Relaxed structures: PtHg2GaPb2

In PtHg2GaPb2, one Pt atom in 4 was replaced by Al, Ag or Ir. All runs used one cell of 24 atoms, in which the atoms and the lattice relaxed.

Al substituting for Pt in PtHg2GaPb2 (R-3m), 1 in 4, relaxed in PBE:
{"group": "R-3m", "cell": {"a": 9.488, "c": 24.689}, "sites": [["Al", "3a", 0, 0, 0], ["Ga", "3b", 0, 0, 0.5], ["Ga", "9d", 0, 0.5, 0.5], ["Hg", "6c", 0, 0, 0.121], ["Hg", "18h", 0.0019, 0.5009, 0.8763], ["Pb", "6c", 0, 0, 0.3768], ["Pb", "18h", 0.0115, 0.5057, 0.3759], ["Pt", "9e", 0, 0.5, 0]]}

Ag substituting for Pt in PtHg2GaPb2 (R-3m), 1 in 4, relaxed in PBE:
{"group": "R-3m", "cell": {"a": 9.549, "c": 24.295}, "sites": [["Ag", "3a", 0, 0, 0], ["Ga", "3b", 0, 0, 0.5], ["Ga", "9d", 0, 0.5, 0.5], ["Hg", "6c", 0, 0, 0.1258], ["Hg", "18h", 0.0006, 0.5003, 0.1239], ["Pb", "6c", 0, 0, 0.3752], ["Pb", "18h", 0.009, 0.5045, 0.3753], ["Pt", "9e", 0, 0.5, 0]]}

Ir substituting for Pt in PtHg2GaPb2 (R-3m), 1 in 4, relaxed in PBE:
{"group": "R-3m", "cell": {"a": 9.441, "c": 24.281}, "sites": [["Ga", "3b", 0, 0, 0.5], ["Ga", "9d", 0, 0.5, 0.5], ["Hg", "6c", 0, 0, 0.1207], ["Hg", "18h", 0.0018, 0.5009, 0.8769], ["Ir", "3a", 0, 0, 0], ["Pb", "6c", 0, 0, 0.3748], ["Pb", "18h", 0.0044, 0.5022, 0.6253], ["Pt", "9e", 0, 0.5, 0]]}
